RhSeBr (P3m1)

RhSeBr was modelled from RhTeBr (P3m1) by replacing Te by Se.

r2SCAN+rVV10: meta-GGA DFT (VASP), gave the structure
HSE06: hybrid DFT (PySCF), at the r2SCAN+rVV10 geometry
rev-vdW-DF2: plane-wave DFT (VASP), relaxed for itself

Computing times, on virtual CPUs of a shared AMD EPYC server
Method | k-points | One run
r2SCAN+rVV10 (VASP) | 9×9×5 | not given
rev-vdW-DF2 (VASP) | 9×9×5 | not given
r2SCAN+rVV10 (VASP, second run) | 9×9×5 | not given
DD-RSH-CAM (VASP) | 5×5×3 | not given
HSE06 (PySCF) | 5×5×3 | 14 min on 1 CPU
RPA@r2SCAN (VASP) | n/a | not given
PBEsol+DMFT (w2dynamics) | 16×16×8 | not given
One run is the wall time to compute the 3-atom cell from scratch, at fixed geometry with those k-points, plus any analysis of its bands, orbitals and charges, which differs between methods. One run of DD-RSH-CAM (VASP) leaves out the run for its permittivity. The RPA's time for a cell covers about twenty starts of its program, on the primitive cell and several k-meshes, which count as one run. DMFT's k-points and times are for primitive cells, which can have fewer atoms, and one run covers its bands and all the iterations of its loop.

The HSE06 k-mesh misses a band edge, which was reached by a step of 0.26 eV along the r2SCAN+rVV10 bands. The formation energy's elemental references include the Br2 molecule.

Property | r2SCAN+rVV10 | HSE06 | rev-vdW-DF2
Band gap (eV) | 1.14 | 1.80 | 0.79
Formation energy (eV/atom) | −0.660 | n/a | −0.550
Volume per atom (Å³) | 22.29 | n/a | 22.14
Bulk modulus (GPa) | 37 | n/a | 36
Harmonic-mean electron mass (m_e) | 0.907 | n/a | 0.773
Shear modulus (GPa) | 19 | n/a | 18

In r2SCAN+rVV10 the gap is indirect; the valence edge is mainly Rh d and Se p. BEEF-vdW in the program VASP disagrees on the volume per atom, giving 24.89 Å³. Local-orbital LDA in the program SIESTA disagrees on the harmonic-mean electron mass, giving 0.515 m_e. Dynamical mean-field theory (PBEsol+DMFT in w2dynamics; U = 4.5 eV and J = 0.67 eV on Rh d; a static U of 3 eV on Br p and 3 eV on Se p) describes the paramagnet at 600 K. Such results depend on U and J, and a gap is typically 0.6 eV off. The paramagnet is an insulator, whose states are 50% Rh d just below the gap and 51% just above. It has a gap of about 1.1 eV and no large unscreened d moment.

At 0 K, rev-vdW-DF2 finds no imaginary vibration at the zone centre. The RPA's numerical error is about 5 meV per atom in a crystal with a clear gap and 15 in one without, or at times three times that, so it doesn't resolve smaller differences. In RPA@r2SCAN (VASP), at the r2SCAN+rVV10 geometry, this crystal's formation energy from the elements is −0.558 eV/atom.

The crystal is trigonal, P3m1 (No. 156), with a = 3.576 Å, c = 6.040 Å. Its sites are Br 1c (2/3, 1/3, 0.743); Rh 1a (0, 0, 0.011); Se 1b (1/3, 2/3, 0.222). Rh has 3 Br at 2.62 and 3 Se at 2.43 Å.